Relaxed structures: UV2O6

One point defect at a time was put into UV2O6: V vacancy; Kr interstitial. The perfect cell has 27 atoms. In each cell the atoms and the lattice relaxed.

A neutral V vacancy in UV2O6 (P-31m), 27-atom cell, spin-polarized, relaxed in PBEsol:
{"group": "C2", "cell": {"a": 10.7, "b": 8.514, "c": 6.822, "beta": 106.65}, "sites": [["O", "4c", 0.0163, 0.0049, 0.8117], ["O", "4c", 0.0164, 0.6738, 0.7885], ["O", "4c", 0.0269, 0.3168, 0.8086], ["O", "4c", 0.1459, 0.8349, 0.5121], ["O", "4c", 0.1502, 0.1625, 0.5209], ["O", "4c", 0.1502, 0.5115, 0.5253], ["O", "4c", 0.1825, 0.1581, 0.1396], ["O", "4c", 0.1925, 0.8331, 0.1601], ["O", "4c", 0.2, 0.5116, 0.1556], ["U", "2b", 0, 0.3335, 0.5], ["U", "4c", 0.1663, 0.8339, 0.8328], ["V", "2a", 0, 0.1857, 0], ["V", "4c", 0.1569, 0.6568, 0.3131], ["V", "4c", 0.1637, 0.001, 0.3363]]}

A neutral Kr interstitial in UV2O6 (P-31m), 27-atom cell, spin-polarized, relaxed in PBEsol:
28
Lattice="-2.6351 -4.5644 4.6368 5.2669 -0.0032 4.632 -2.6358 4.5592 4.6314" pbc="T T T"
O -1.47 2.607 3.203
O 3.251 -0.074 3.437
O -1.778 -3.145 3.5
O 0.806 -1.46 3.503
U -0.347 0.356 4.472
O -1.356 -0.923 5.624
O 1.504 0.395 5.575
O 4.171 1.108 5.58
O -1.153 3.847 5.637
Kr -0.001 -3.041 5.779
O -3.466 0.073 6.137
O -0.971 1.522 6.143
O -3.468 2.956 6.145
V 2.63 1.517 6.733
V 2.772 -1.87 7.131
V -2.412 -1.237 7.124
V -2.635 1.513 7.132
V -0.371 3.087 7.132
O 2.988 -0.038 7.828
O 1.107 1.983 7.828
O -1.692 -2.786 8.071
O 1.07 -1.718 8.073
O -1.665 0.024 8.128
V -0.004 -3.047 9.048
U 0.474 0.113 9.105
U 2.496 4.082 9.11
O -0.412 -1.51 10.211
O -0.124 1.635 10.26
